Relaxed structures: In5GaAl2Sb8

Biaxial strain was applied to In5GaAl2Sb8 in the (001) plane. Positive strain is tensile. Indices refer to the conventional cell of the ordered crystal (Cm). The atoms and the rest of the lattice relaxed, so that the only stress is the imposed one.

In5GaAl2Sb8 (Cm), +1% biaxial strain in the (001) plane, relaxed in PBEsol (VASP):
{"group": "Cm", "cell": {"a": 12.955, "b": 10.811, "c": 6.679, "beta": 118.57}, "sites": [["Al", "2a", 0.1912, 0.5, 0.998], ["Al", "2a", 0.4437, 0, 0.01], ["Ga", "2a", 0.4353, 0.5, 0.9891], ["In", "2a", 0.1886, 0, 0.9999], ["In", "4b", 0.1822, 0.2474, 0.5003], ["In", "4b", 0.4325, 0.2506, 0.5017], ["Sb", "2a", 0.0581, 0, 0.4826], ["Sb", "2a", 0.0631, 0.5, 0.5032], ["Sb", "2a", 0.3101, 0.5, 0.4874], ["Sb", "2a", 0.3161, 0, 0.5225], ["Sb", "4b", 0.0637, 0.2718, 0.0011], ["Sb", "4b", 0.3185, 0.2616, 0.0005]]}

In5GaAl2Sb8 (Cm), +2% biaxial strain in the (001) plane, relaxed in PBEsol (VASP):
{"group": "Cm", "cell": {"a": 13.083, "b": 10.918, "c": 6.627, "beta": 119.39}, "sites": [["Al", "2a", 0.1728, 0.5, 0.0068], ["Al", "2a", 0.4436, 0, 0.0091], ["Ga", "2a", 0.379, 0.5, 0.9888], ["In", "2a", 0.1727, 0, 0.989], ["In", "4b", 0.1719, 0.2484, 0.5051], ["In", "4b", 0.4206, 0.2521, 0.499], ["Sb", "2a", 0.064, 0, 0.461], ["Sb", "2a", 0.0755, 0.5, 0.5062], ["Sb", "2a", 0.324, 0.5, 0.5062], ["Sb", "2a", 0.3288, 0, 0.5168], ["Sb", "4b", 0.0845, 0.2638, 0.0017], ["Sb", "4b", 0.3428, 0.2345, 0.0023]]}

In5GaAl2Sb8 (Cm), +3% biaxial strain in the (001) plane, relaxed in PBEsol (VASP):
{"group": "Cm", "cell": {"a": 13.211, "b": 11.025, "c": 6.605, "beta": 119.92}, "sites": [["Al", "2a", 0.1676, 0.5, 0.0114], ["Al", "2a", 0.4433, 0, 0.0092], ["Ga", "2a", 0.3698, 0.5, 0.9899], ["In", "2a", 0.1707, 0, 0.9856], ["In", "4b", 0.1682, 0.2484, 0.5068], ["In", "4b", 0.416, 0.253, 0.4969], ["Sb", "2a", 0.0664, 0, 0.4552], ["Sb", "2a", 0.0778, 0.5, 0.508], ["Sb", "2a", 0.326, 0.5, 0.5108], ["Sb", "2a", 0.3332, 0, 0.5157], ["Sb", "4b", 0.0885, 0.2613, 0.0015], ["Sb", "4b", 0.3499, 0.2338, 0.0019]]}

In5GaAl2Sb8 (Cm), +3% biaxial strain in the (001) plane, other dimensions held, relaxed in PBEsol (VASP):
{"group": "Cm", "cell": {"a": 13.211, "b": 11.025, "c": 6.718, "beta": 119.0}, "sites": [["Al", "2a", 0.1717, 0.5, 0.006], ["Al", "2a", 0.4428, 0, 0.0097], ["Ga", "2a", 0.3777, 0.5, 0.9884], ["In", "2a", 0.1748, 0, 0.9894], ["In", "4b", 0.1742, 0.2476, 0.5052], ["In", "4b", 0.4228, 0.252, 0.4992], ["Sb", "2a", 0.0631, 0, 0.46], ["Sb", "2a", 0.0763, 0.5, 0.5055], ["Sb", "2a", 0.3229, 0.5, 0.5039], ["Sb", "2a", 0.3294, 0, 0.5198], ["Sb", "4b", 0.0814, 0.2662, 0.0016], ["Sb", "4b", 0.3423, 0.2339, 0.0026]]}
